Relaxed structures: SnMoSeTe3

In SnMoSeTe3, every Mo atom was replaced by W or Re. Each began in the structure of SnMoSeTe3, and the atoms and the lattice relaxed within its symmetry.

SnWSeTe3 (P3m1), unstable to distortion according to a learned potential, relaxed in rev-vdW-DF2 (VASP):
{"group": "P3m1", "cell": {"a": 3.607, "c": 14.505}, "sites": [["Se", "1a", 0, 0, 0.1052], ["Sn", "1c", "2/3", "1/3", 0.2237], ["Te", "1a", 0, 0, 0.3988], ["Te", "1c", "2/3", "1/3", 0.6338], ["Te", "1c", "2/3", "1/3", 0.8812], ["W", "1a", 0, 0, 0.7573]]}
